Relaxed structures: GaAlSb2

In GaAlSb2, every Sb atom was replaced by P, As or Bi. Each began in the structure of GaAlSb2, and the atoms and the lattice relaxed within its symmetry.

GaAlBi2 (R3m), relaxed in PBE (VASP):
{"group": "R3m", "cell": {"a": 4.557, "c": 22.308}, "sites": [["Al", "3a", 0, 0, 0.0002], ["Bi", "3a", 0, 0, 0.3748], ["Bi", "3a", 0, 0, 0.8751], ["Ga", "3a", 0, 0, 0.5]]}

GaAlBi2 (R3m), held on the lattice of GaAlSb2, relaxed in PBE (VASP):
{"group": "R3m", "cell": {"a": 4.402, "c": 21.552}, "sites": [["Al", "3a", 0, 0, 0.0003], ["Bi", "3a", 0, 0, 0.3748], ["Bi", "3a", 0, 0, 0.8751], ["Ga", "3a", 0, 0, 0.4999]]}
